Relaxed structures: Ta2AlC

In Ta2AlC, one Al atom in 8 was replaced by Co or Cu. All runs used one cell of 32 atoms, in which the atoms and the lattice relaxed.

Co substituting for Al in Ta2AlC (P63/mmc), 1 in 8, spin-polarized, relaxed in r2SCAN:
{"group": "P-6m2", "cell": {"a": 6.149, "c": 13.899}, "sites": [["Al", "1f", "2/3", "1/3", 0.5], ["Al", "3j", 0.5006, 0.0012, 0], ["Al", "3k", 0.1664, 0.3328, 0.5], ["C", "2h", "1/3", "2/3", 0.2478], ["C", "6n", 0.3336, 0.1668, 0.2491], ["Co", "1a", 0, 0, 0], ["Ta", "2g", 0, 0, 0.3392], ["Ta", "2i", "2/3", "1/3", 0.1606], ["Ta", "6n", 0.0007, 0.5004, 0.3396], ["Ta", "6n", 0.1654, 0.3307, 0.1582]]}

Co substituting for Al in Ta2AlC (P63/mmc), 1 in 8, spin-polarized, relaxed in PBEsol:
{"group": "P-6m2", "cell": {"a": 6.134, "c": 13.788}, "sites": [["Al", "1f", "2/3", "1/3", 0.5], ["Al", "3j", 0.5025, 0.005, 0], ["Al", "3k", 0.1662, 0.3325, 0.5], ["C", "2h", "1/3", "2/3", 0.2468], ["C", "6n", 0.3335, 0.1668, 0.2486], ["Co", "1a", 0, 0, 0], ["Ta", "2g", 0, 0, 0.3381], ["Ta", "2i", "2/3", "1/3", 0.1611], ["Ta", "6n", 0.0011, 0.5005, 0.3388], ["Ta", "6n", 0.1652, 0.3304, 0.1579]]}

Co substituting for Al in Ta2AlC (P63/mmc), 1 in 8, spin-polarized, relaxed in HSE06:
{"group": "P-6m2", "cell": {"a": 6.147, "c": 13.89}, "sites": [["Al", "1f", "2/3", "1/3", 0.5], ["Al", "3j", 0.5003, 0.0006, 0], ["Al", "3k", 0.1666, 0.3331, 0.5], ["C", "2h", "1/3", "2/3", 0.249], ["C", "6n", 0.3335, 0.1667, 0.2497], ["Co", "1a", 0, 0, 0], ["Ta", "2g", 0, 0, 0.3393], ["Ta", "2i", "2/3", "1/3", 0.1611], ["Ta", "6n", 0.0004, 0.5002, 0.3394], ["Ta", "6n", 0.1659, 0.3317, 0.1598]]}

Cu substituting for Al in Ta2AlC (P63/mmc), 1 in 8, relaxed in r2SCAN:
{"group": "P-6m2", "cell": {"a": 6.149, "c": 13.916}, "sites": [["Al", "1f", "2/3", "1/3", 0.5], ["Al", "3j", 0.0004, 0.5002, 0], ["Al", "3k", 0.1664, 0.3329, 0.5], ["C", "2h", "1/3", "2/3", 0.2477], ["C", "6n", 0.3333, 0.1667, 0.2492], ["Cu", "1a", 0, 0, 0], ["Ta", "2g", 0, 0, 0.3394], ["Ta", "2i", "2/3", "1/3", 0.1603], ["Ta", "6n", 0.0006, 0.5003, 0.3396], ["Ta", "6n", 0.1656, 0.3312, 0.1589]]}

Cu substituting for Al in Ta2AlC (P63/mmc), 1 in 8, relaxed in PBEsol:
{"group": "P-6m2", "cell": {"a": 6.133, "c": 13.838}, "sites": [["Al", "1f", "2/3", "1/3", 0.5], ["Al", "3j", 0.5002, 0.0004, 0], ["Al", "3k", 0.1664, 0.3328, 0.5], ["C", "2h", "1/3", "2/3", 0.2477], ["C", "6n", 0.3333, 0.1666, 0.2492], ["Cu", "1a", 0, 0, 0], ["Ta", "2g", 0, 0, 0.339], ["Ta", "2i", "2/3", "1/3", 0.1606], ["Ta", "6n", 0.0006, 0.5003, 0.3392], ["Ta", "6n", 0.1656, 0.3312, 0.1594]]}

Cu substituting for Al in Ta2AlC (P63/mmc), 1 in 8, relaxed in HSE06:
{"group": "P-6m2", "cell": {"a": 6.143, "c": 13.901}, "sites": [["Al", "1f", "2/3", "1/3", 0.5], ["Al", "3j", 0.0012, 0.5006, 0], ["Al", "3k", 0.1665, 0.3329, 0.5], ["C", "2h", "1/3", "2/3", 0.2481], ["C", "6n", 0.3334, 0.1667, 0.2494], ["Cu", "1a", 0, 0, 0], ["Ta", "2g", 0, 0, 0.3391], ["Ta", "2i", "2/3", "1/3", 0.1607], ["Ta", "6n", 0.0005, 0.5002, 0.3394], ["Ta", "6n", 0.1658, 0.3316, 0.1597]]}
